Relaxed structures: HfZrMoRh

One point defect at a time was put into HfZrMoRh: Mo vacancy; Mo-on-Rh antisite; Hf vacancy. The perfect cell has 32 atoms. Its lattice was held, and the atoms relaxed.

A neutral Mo vacancy in HfZrMoRh (P4mm), 32-atom cell, relaxed in r2SCAN:
{"group": "I4mm", "cell": {"a": 9.305, "c": 13.189}, "sites": [["Hf", "8d", 0, 0.2463, 0.7485], ["Hf", "8d", 0, 0.2514, 0.2505], ["Mo", "2a", 0, 0, 0.1256], ["Mo", "4b", 0, 0.5, 0.1261], ["Mo", "8c", 0.2486, 0.2486, 0.1254], ["Rh", "2a", 0, 0, 0.3735], ["Rh", "2a", 0, 0, 0.873], ["Rh", "4b", 0, 0.5, 0.3739], ["Rh", "8c", 0.2498, 0.2498, 0.8732], ["Zr", "8d", 0, 0.2451, 0.5028], ["Zr", "8d", 0, 0.2518, 0.0004]]}

A neutral Mo vacancy in HfZrMoRh (P4mm), 32-atom cell, relaxed in PBEsol:
{"group": "I4mm", "cell": {"a": 9.234, "c": 13.063}, "sites": [["Hf", "8d", 0, 0.2463, 0.7485], ["Hf", "8d", 0, 0.2514, 0.2506], ["Mo", "2a", 0, 0, 0.1254], ["Mo", "4b", 0, 0.5, 0.1259], ["Mo", "8c", 0.2488, 0.2488, 0.1253], ["Rh", "2a", 0, 0, 0.3734], ["Rh", "2a", 0, 0, 0.8736], ["Rh", "4b", 0, 0.5, 0.3741], ["Rh", "8c", 0.2499, 0.2499, 0.8735], ["Zr", "8d", 0, 0.2453, 0.5026], ["Zr", "8d", 0, 0.2517, 0.0003]]}

A neutral Mo-on-Rh antisite in HfZrMoRh (P4mm), 32-atom cell, relaxed in r2SCAN:
{"group": "I4mm", "cell": {"a": 9.305, "c": 13.189}, "sites": [["Hf", "8d", 0, 0.2496, 0.7503], ["Hf", "8d", 0, 0.2513, 0.2502], ["Mo", "2a", 0, 0, 0.1277], ["Mo", "2a", 0, 0, 0.3754], ["Mo", "2a", 0, 0, 0.6248], ["Mo", "4b", 0, 0.5, 0.1254], ["Mo", "8c", 0.2499, 0.2499, 0.1258], ["Rh", "2a", 0, 0, 0.8736], ["Rh", "4b", 0, 0.5, 0.3734], ["Rh", "8c", 0.2495, 0.2495, 0.8736], ["Zr", "8d", 0, 0.2495, 0.0003], ["Zr", "8d", 0, 0.251, 0.5003]]}

A neutral Mo-on-Rh antisite in HfZrMoRh (P4mm), 32-atom cell, relaxed in PBEsol:
{"group": "I4mm", "cell": {"a": 9.234, "c": 13.063}, "sites": [["Hf", "8d", 0, 0.2495, 0.7504], ["Hf", "8d", 0, 0.2514, 0.2501], ["Mo", "2a", 0, 0, 0.1274], ["Mo", "2a", 0, 0, 0.3755], ["Mo", "2a", 0, 0, 0.6248], ["Mo", "4b", 0, 0.5, 0.1253], ["Mo", "8c", 0.2499, 0.2499, 0.1256], ["Rh", "2a", 0, 0, 0.8739], ["Rh", "4b", 0, 0.5, 0.3737], ["Rh", "8c", 0.2499, 0.2499, 0.8738], ["Zr", "8d", 0, 0.2494, 0.0002], ["Zr", "8d", 0, 0.251, 0.5003]]}

A neutral Hf vacancy in HfZrMoRh (P4mm), 32-atom cell, relaxed in r2SCAN:
{"group": "I4mm", "cell": {"a": 9.305, "c": 13.189}, "sites": [["Hf", "2a", 0, 0, 0.4913], ["Hf", "4b", 0, 0.5, 0.4984], ["Hf", "8c", 0.2491, 0.2491, 0.0033], ["Mo", "8d", 0, 0.2296, 0.8809], ["Mo", "8d", 0, 0.2547, 0.3749], ["Rh", "8d", 0, 0.2489, 0.6223], ["Rh", "8d", 0, 0.2575, 0.1257], ["Zr", "2a", 0, 0, 0.2386], ["Zr", "2a", 0, 0, 0.736], ["Zr", "4b", 0, 0.5, 0.2498], ["Zr", "8c", 0.2496, 0.2496, 0.7525]]}

A neutral Hf vacancy in HfZrMoRh (P4mm), 32-atom cell, relaxed in PBEsol:
{"group": "I4mm", "cell": {"a": 9.234, "c": 13.063}, "sites": [["Hf", "2a", 0, 0, 0.4932], ["Hf", "4b", 0, 0.5, 0.4985], ["Hf", "8c", 0.2485, 0.2485, 0.003], ["Mo", "8d", 0, 0.2351, 0.8804], ["Mo", "8d", 0, 0.2538, 0.3746], ["Rh", "8d", 0, 0.2484, 0.6226], ["Rh", "8d", 0, 0.2557, 0.1256], ["Zr", "2a", 0, 0, 0.2388], ["Zr", "2a", 0, 0, 0.7403], ["Zr", "4b", 0, 0.5, 0.2493], ["Zr", "8c", 0.2493, 0.2493, 0.7522]]}
